Computed properties of Y2Ni2O3S3 (P-4m2)

The starting structure is that of LaAlO3 (Pm-3m), with Al replaced by Ni and half of the O replaced by S and La replaced by Y in one ordered arrangement.

How was it computed?
The geometry is from PBEsol (Quantum ESPRESSO, 45 Ry cutoff) under symmetry constraints. Values from the machine-learned potential CHGNet 0.3.0 follow a separate relaxation.

Computing times, on virtual CPUs of a shared server
Method | k-points | One run
PBEsol (Quantum ESPRESSO) | 9×9×3 | 3.5 min on 4 CPUs
rSCAN (VASP) | 9×9×3 | not given
CHGNet 0.3.0 | n/a | under 1 s on 1 CPU
One run is the wall time to compute the 10-atom cell from scratch, at fixed geometry with those k-points, plus any analysis of its bands, orbitals and charges, which differs between methods.

A machine-learned potential finds that this structure, once disturbed, distorts and gains at least 242 meV per atom. The properties listed below are for a state with no moment on Ni. The formation energy's elemental references include the S8 molecule. The density of states is a broadened average over interpolated bands, and can be 20% or more from the value at the Fermi level itself.

Where are the atoms?
The crystal is tetragonal (P-4m2). Its primitive cell in extended XYZ format, in Å:
10
Lattice="3.6414 0 0 0 3.6414 0 0 0 10.9572" pbc="T T T"
O 0 1.821 9.394
O 0 0 0
O 1.821 0 1.563
S 1.821 0 7.706
S 0 1.821 3.251
S 0 0 5.479
Ni 0 0 8.987
Ni 0 0 1.97
Y 1.821 1.821 0
Y 1.821 1.821 5.479

What does the calculation predict?
Property | PBEsol | CHGNet 0.3.0
Formation energy (eV/atom) | −1.489 | n/a
Volume per atom (Å³) | 14.53 | 16.07
Density of states at E_F (states/eV per atom) | 0.33 | n/a

It has no band gap in PBEsol, and the states at the Fermi level are mainly Ni d and S p.

What is known of its stability?
At 0 K, CHGNet 0.3.0 finds it unstable, with imaginary vibration at the zone centre (down to 87i cm⁻¹).